Crystal record: Ti3Se4STe (Cm)

Ti3Se4STe was derived from Hf3S5Te (P31m; itself made from HfS2 by substitution) by replacing Hf by Ti, then replacing 80% of the S by Se in an ordered pattern.

We optimised the atoms and lattice with plane-wave r2SCAN+D3(BJ) in VASP, keeping the symmetry. We then ran the hybrid HSE06+D3(BJ) (VASP) on the result. For comparison we relaxed it with rev-vdW-DF2 (VASP).

Computing times, on virtual CPUs of a shared Intel Xeon server
Method | k-points | One run
r2SCAN+D3(BJ) (VASP) | 6×6×6 | 4.2 min on 2 CPUs
rev-vdW-DF2 (VASP) | 6×6×6 | 3.5 min on 2 CPUs
HSE06+D3(BJ) (VASP) | 6×6×6 | 21 min on 16 CPUs
One run is the wall time to compute the 9-atom cell from scratch, at fixed geometry with those k-points, plus any analysis of its bands, orbitals and charges, which differs between methods. HSE06+D3(BJ) (VASP) takes its exact exchange from every second k-point along each axis.

The formation energy's elemental references include the S8 molecule. HSE06+D3(BJ) tends to make a metal's bands too wide and its moments too large, so a GGA is often nearer to measurement. The density of states is a broadened average over interpolated bands, and can be 20% or more from the value at the Fermi level itself.

data_Ti3Se4STe
_symmetry_space_group_name_H-M 'Cm'
_symmetry_Int_Tables_number 8
_cell_length_a 6.144
_cell_length_b 10.647
_cell_length_c 6.174
_cell_angle_alpha 90
_cell_angle_beta 90.97
_cell_angle_gamma 90
loop_
_atom_site_label
_atom_site_fract_x
_atom_site_fract_y
_atom_site_fract_z
Se1 0.1692 0.165 0.2512
Se2 0.495 0.1678 0.7588
S1 0.6745 0 0.2244
Te1 0.9971 0 0.7186
Ti1 0.3278 0.3325 0.0122
Ti2 0.3446 0 0.0125

Formation energy (eV/atom): r2SCAN+D3(BJ) gives −1.270, rev-vdW-DF2 gives −1.133
Volume per atom (Å³): r2SCAN+D3(BJ) gives 22.43, rev-vdW-DF2 gives 22.07
Density of states within 0.4 eV of E_F (states/eV per atom): r2SCAN+D3(BJ) gives 0.33, HSE06+D3(BJ) gives 0.19, rev-vdW-DF2 gives 0.41

It has no band gap in r2SCAN+D3(BJ), and the states at the Fermi level are mainly Ti d. It has none in HSE06+D3(BJ) either. BEEF-vdW in the program VASP disagrees on the volume per atom, giving 24.37 Å³. The tight-binding model GFN1-xTB has no result, as it relaxes the crystal to another structure.